Magnetic moments of Gd3PtAu2In (Pnma)

The starting structure is that of Ca3Au3In (Pnma), with Ca replaced by Gd, and the Au on one of its sites replaced by Pt.

VASP relaxed the atoms and the lattice in PBE+U, with PBE PAW potentials (In_d, Gd, Pt, Au), a 520 eV cutoff, Gaussian smearing of 0.1 eV, U = 6 eV on Gd f and 2×6×3 k-points along the computed cell's own vectors. The spins are collinear and spin–orbit coupling is left out, so no moment has an orbital part. An atom's moment is the part within a sphere round it, so the atoms' moments needn't add up to the cell's. In a test, a search of spin orders like the one below ended with antiparallel spins for three in four known antiferromagnets, and with parallel ones for seven in eight ferromagnets.

Computing times, on virtual CPUs of a shared server
Method | k-points | Work | Runs | Total CPU time
PBE+U (VASP) | 2×6×3 | 1 cell of 28 atoms, relaxed | 5 | 150 h
A total includes any relaxation, mostly from another method's geometry, and further runs for band edges, spin states, other properties or references, whose cells and meshes can differ.

The PBE+U formation energy is against the pure elements, each relaxed by the same method, and has no fitted corrections. In a test on known compounds, such values lay typically 0.05 eV per atom from measured enthalpies, and over 0.18 in one case of ten. It doesn't show whether the crystal is stable against other compounds.

The crystal is orthorhombic (Pnma). Its 28-atom cell in POSCAR format:
Gd3PtAu2In
1.0
16.5125 0 0
0 4.5915 0
0 0 8.8321
In Gd Pt Au
4 12 4 8
Direct
0.7946 0.75 0.6461
0.2054 0.25 0.3539
0.7054 0.25 0.1461
0.2946 0.75 0.8539
0.8373 0.75 0.0349
0.3373 0.75 0.4651
0.1627 0.25 0.9651
0.564 0.75 0.2574
0.936 0.25 0.7574
0.064 0.75 0.2426
0.3632 0.25 0.1291
0.436 0.25 0.7426
0.6368 0.75 0.8709
0.1368 0.75 0.6291
0.8632 0.25 0.3709
0.6627 0.25 0.5349
0.2405 0.75 0.165
0.7405 0.75 0.335
0.7595 0.25 0.835
0.2595 0.25 0.665
0.0467 0.25 0.4656
0.9686 0.25 0.0913
0.5467 0.25 0.0344
0.9533 0.75 0.5344
0.5314 0.75 0.5913
0.4533 0.75 0.9656
0.4686 0.25 0.4087
0.0314 0.75 0.9087

Spin moments in μB, in the same order of atoms:
PBE+U: −0.02 −0.02 −0.02 −0.02 6.97 6.97 6.97 6.94 6.94 6.94 6.94 6.94 6.94 6.94 6.94 6.97 −0.06 −0.06 −0.06 −0.06 −0.01 0.01 −0.01 −0.01 0.01 −0.01 0.01 0.01

Net spin moment of the 28-atom cell: PBE+U gives 87.82 μB
Formation energy: PBE+U gives −0.871 eV/atom
Volume: PBE+U gives 23.92 Å³ per atom

In PBE+U the state given has parallel spins, and no gap or one of under 0.1 eV. Its spins started with sizes of 7 μB on Gd. The crystal was first relaxed from a start with parallel spins, and one other pattern of signs was then tried at that geometry. The first state is the one given. The other had antiparallel spins that cancel, and lay 3 meV per atom of Gd above it. So small a difference leaves the true order open. The relaxation kept the symmetry of the atoms and their starting spins. Any distortions of under 0.02 Å were then averaged out.